Crystal record: SrCuNiZn2 (Cmcm)

This crystal was derived from SrAu2Zn2 (I4/mmm) by replacing 50% of the Au by Ni in an ordered pattern, then replacing Au by Cu.

r2SCAN: meta-GGA DFT, gave the structure
HSE06: hybrid DFT, relaxed for itself
PBEsol: plane-wave DFT, relaxed for itself
MACE-MPA-0: machine-learned potential, relaxed for itself

Computing times, on virtual CPUs of a shared AMD EPYC server
Method | k-points | One run
r2SCAN | 6×5×6 | 84 s on 1 CPU
PBEsol | 6×5×6 | 49 s on 1 CPU
r2SCAN+rVV10 | 6×5×6 | 57 s on 1 CPU
HSE06 | 6×5×6 | 2 min on 6 CPUs
MACE-MPA-0 | n/a | under 1 s on 1 CPU
One run is the wall time to compute the 10-atom cell from scratch, at fixed geometry with those k-points, plus any analysis of its bands, orbitals and charges, which differs between methods.

The properties listed below are for a state with no moment on Ni. HSE06 tends to make a metal's bands too wide and its moments too large, so a GGA is often nearer to measurement. The density of states is a broadened average over interpolated bands, and can be 20% or more from the value at the Fermi level itself.

data_SrCuNiZn2
_symmetry_space_group_name_H-M 'Cmcm'
_symmetry_Int_Tables_number 63
_cell_length_a 6
_cell_length_b 10.138
_cell_length_c 5.926
_cell_angle_alpha 90
_cell_angle_beta 90
_cell_angle_gamma 90
loop_
_atom_site_label
_atom_site_fract_x
_atom_site_fract_y
_atom_site_fract_z
Zn1 0.2688 0 0
Sr1 0 0.2431 0.75
Ni1 0 0.3656 0.25
Cu1 0 0.1249 0.25

At 0 K, r2SCAN finds no imaginary vibration at the zone centre.

Formation energy (eV/atom): r2SCAN gives −0.121, HSE06 gives −0.112, PBEsol gives −0.113, MACE-MPA-0 gives −0.154
Volume per atom (Å³): r2SCAN gives 18.02, HSE06 gives 18.77, PBEsol gives 17.58, MACE-MPA-0 gives 18.90
Bulk modulus (GPa): PBEsol gives 74, MACE-MPA-0 gives 57
Density of states at E_F (states/eV per atom): r2SCAN gives 0.50, HSE06 gives 0.40, PBEsol gives 0.51
Shear modulus (GPa): PBEsol gives 24, MACE-MPA-0 gives 22
Debye temperature from elasticity (K): PBEsol gives 249, MACE-MPA-0 gives 242

It has no band gap in r2SCAN. It has none in HSE06 either.